Relaxed structures: TaS2

One point defect at a time was put into a sheet of TaS2: S vacancy; Ta vacancy; S-on-Ta antisite. The perfect cell has 36 atoms. Its lattice was held, and the atoms relaxed.

A neutral S vacancy in a sheet of TaS2, 36-atom cell, relaxed in PBEsol (Quantum ESPRESSO):
35
Lattice="9.8871 -5.7083 0 0 11.4166 0 0 0 16.1334" pbc="T T F"
S 9.861 -1.854 6.447
S 4.998 0.949 6.447
S 9.858 3.759 6.447
S 3.321 3.854 6.447
S 8.185 6.658 6.447
S 3.325 9.467 6.447
S 6.555 -1.882 6.489
S 8.239 0.951 6.539
S 6.627 3.826 6.489
S 1.648 6.618 6.489
S 4.944 6.66 6.539
S 1.648 0.951 7.136
Ta 9.634 -3.659 8.005
Ta 4.924 -0.94 8.045
Ta 3.549 2.049 8.005
Ta 1.648 4.734 8.045
Ta 8.259 4.768 8.045
Ta 1.648 10.172 8.005
Ta 6.596 -3.757 8.065
Ta 8.199 -0.98 8.065
Ta 6.587 1.952 8.065
Ta 4.983 4.728 8.065
Ta 0.045 7.591 8.065
Ta 3.251 7.591 8.065
S 3.3 -1.893 9.629
S 6.55 -1.879 9.631
S 4.938 0.942 9.629
S 8.239 0.951 9.596
S 0.011 3.805 9.629
S 3.285 3.805 9.629
S 6.633 3.83 9.631
S 9.882 3.815 9.629
S 1.648 6.611 9.631
S 4.944 6.66 9.596
S 8.245 6.651 9.629

A neutral Ta vacancy in a sheet of TaS2, 36-atom cell, relaxed in PBEsol (Quantum ESPRESSO):
35
Lattice="9.8871 -5.7083 0 0 11.4166 0 0 0 16.1334" pbc="T T F"
S 1.74 0.898 6.422
S 0 3.912 6.422
S 8.147 6.606 6.422
S 4.966 0.946 6.514
S 8.233 0.973 6.514
S 6.576 3.789 6.514
S 1.654 6.682 6.514
S 4.921 6.654 6.514
S 3.311 9.497 6.514
S 6.631 -1.926 6.556
S 3.256 3.782 6.556
S 0 9.56 6.556
Ta 8.357 -0.965 8.067
Ta 4.927 -0.942 8.067
Ta 1.695 -0.843 8.067
Ta 3.225 1.808 8.067
Ta 6.591 1.903 8.067
Ta 1.53 4.743 8.067
Ta 4.961 4.767 8.067
Ta 8.192 4.866 8.067
Ta 6.662 7.516 8.067
Ta 0 7.591 8.067
Ta 3.296 7.611 8.067
S 6.631 -1.926 9.577
S 4.966 0.946 9.62
S 8.233 0.973 9.62
S 3.256 3.782 9.577
S 6.576 3.789 9.62
S 1.654 6.682 9.62
S 4.921 6.654 9.62
S 3.311 9.497 9.62
S 0 9.56 9.577
S 1.74 0.898 9.711
S 0 3.912 9.711
S 8.147 6.606 9.711

A neutral S-on-Ta antisite in a sheet of TaS2, 36-atom cell, relaxed in PBEsol (Quantum ESPRESSO):
36
Lattice="9.8871 -5.7083 0 0 11.4166 0 0 0 16.1334" pbc="T T F"
S 9.882 -1.675 6.385
S 3.303 -1.888 6.497
S 6.627 -1.906 6.533
S 4.95 0.936 6.502
S 1.691 0.967 6.502
S 8.202 0.998 6.522
S 3.249 3.803 6.533
S 6.573 3.82 6.497
S 9.882 3.815 6.506
S 4.927 6.644 6.502
S 1.675 6.706 6.522
S 8.186 6.675 6.502
S 9.882 -4.577 8.068
Ta 4.944 -0.948 8.065
Ta 8.352 -0.939 8.065
Ta 3.315 1.891 8.065
Ta 9.882 1.877 8.065
Ta 6.569 1.956 8.065
Ta 8.238 4.748 8.065
Ta 1.525 4.77 8.065
Ta 4.933 4.76 8.065
Ta 6.562 7.599 8.065
Ta 3.308 7.664 8.065
Ta 1.639 10.456 8.065
S 3.303 -1.888 9.634
S 6.628 -1.906 9.598
S 4.95 0.936 9.629
S 1.691 0.965 9.63
S 8.202 0.998 9.608
S 3.249 3.803 9.598
S 6.573 3.82 9.634
S 9.882 3.814 9.625
S 4.927 6.644 9.629
S 1.675 6.706 9.608
S 8.185 6.674 9.63
S 9.882 -1.677 9.743
